Relaxed structures: CoNi2Al3

Films of CoNi2Al3 with (010) faces were cut to different thicknesses. Each has the bulk's composition, and bare surfaces. Indices refer to the conventional cell of the ordered crystal (Cmmm). On the cubic axes of the simpler crystal in which Co and Ni aren't told apart, (010) is of the type {110}. The in-plane lattice was held at the bulk's, and all atoms relaxed.

CoNi2Al3 (Cmmm), spin-polarized, relaxed in PBE (VASP):
{"group": "Cmmm", "cell": {"a": 4.085, "b": 12.269, "c": 2.862}, "sites": [["Al", "2d", 0, 0, 0.5], ["Al", "4j", 0, 0.3355, 0.5], ["Co", "2b", 0, 0.5, 0], ["Ni", "4i", 0, 0.1677, 0]]}

The (010) surface of CoNi2Al3 (Cmmm), 6.1 Å film, spin-polarized, relaxed in PBE (VASP):
6
Lattice="2.8619 0 0 0 4.0847 0 0 0 17.1155" pbc="T T F"
Al 1.431 0 6.465
Ni 0 2.042 6.608
Co 0 0 8.558
Al 1.431 2.042 8.558
Ni 0 2.042 10.507
Al 1.431 0 10.65

The (010) surface of CoNi2Al3 (Cmmm), 12.3 Å film, spin-polarized, relaxed in PBE (VASP):
12
Lattice="2.8619 0 0 0 4.0847 0 0 0 23.2509" pbc="T T F"
Al 1.431 0 6.46
Ni 0 2.042 6.607
Co 0 0 8.577
Al 1.431 2.042 8.557
Al 1.431 0 10.583
Ni 0 2.042 10.604
Ni 0 0 12.647
Al 1.431 2.042 12.668
Al 1.431 0 14.694
Co 0 2.042 14.674
Ni 0 0 16.644
Al 1.431 2.042 16.791

The (010) surface of CoNi2Al3 (Cmmm), 18.4 Å film, spin-polarized, relaxed in PBE (VASP):
18
Lattice="2.8619 0 0 0 4.0847 0 0 0 29.3864" pbc="T T F"
Al 1.431 0 6.459
Ni 0 2.042 6.605
Co 0 0 8.58
Al 1.431 2.042 8.555
Al 1.431 0 10.582
Ni 0 2.042 10.608
Ni 0 0 12.637
Al 1.431 2.042 12.674
Al 1.431 0 14.693
Co 0 2.042 14.693
Ni 0 0 16.749
Al 1.431 2.042 16.713
Al 1.431 0 18.804
Ni 0 2.042 18.779
Co 0 0 20.806
Al 1.431 2.042 20.831
Ni 0 2.042 22.781
Al 1.431 0 22.928
